ZrWHfC3 (P3m1)

This crystal was built from TiWTaC3 (P3m1; itself made from TaC by substitution) by replacing Ti by Zr, then replacing Ta by Hf.

Structure relaxed by PBEsol in the program VASP. Relaxed separately: the machine-learned potential PET-OMAD-S.

Computing times, on virtual CPUs of a shared server
Method | k-points | One run
PBEsol (VASP) | 15×15×5 | not given
r2SCAN (GPAW) | 15×15×5 | 3.9 min on 6 CPUs
PET-OMAD-S | n/a | under 1 s on 1 CPU
One run is the wall time to compute the 6-atom cell from scratch, at fixed geometry with those k-points, plus any analysis of its bands, orbitals and charges, which differs between methods.

The density of states is a broadened average over interpolated bands, and can be 20% or more from the value at the Fermi level itself. The formation energy's elemental references include diamond-cubic C.

The crystal is trigonal, P3m1 (No. 156), with a = 3.202 Å, c = 7.833 Å. Its sites are C 1b (1/3, 2/3, 0.817), 1a (0, 0, 0.512), 1c (2/3, 1/3, 0.170); Zr 1a (0, 0, 0.993); Hf 1b (1/3, 2/3, 0.340); W 1c (2/3, 1/3, 0.667).

At 0 K, PET-OMAD-S finds it unstable, with imaginary vibration in a supercell of 24 atoms (down to 69i cm⁻¹).

Formation energy (eV/atom): PBEsol gives −0.667, PET-OMAD-S gives −0.672
Volume per atom (Å³): PBEsol gives 11.59, PET-OMAD-S gives 11.56
Bulk modulus (GPa): PET-OMAD-S gives 266
Density of states at E_F (states/eV per atom): PBEsol gives 0.25

It has no band gap in PBEsol, and the states at the Fermi level are mainly W d and C p.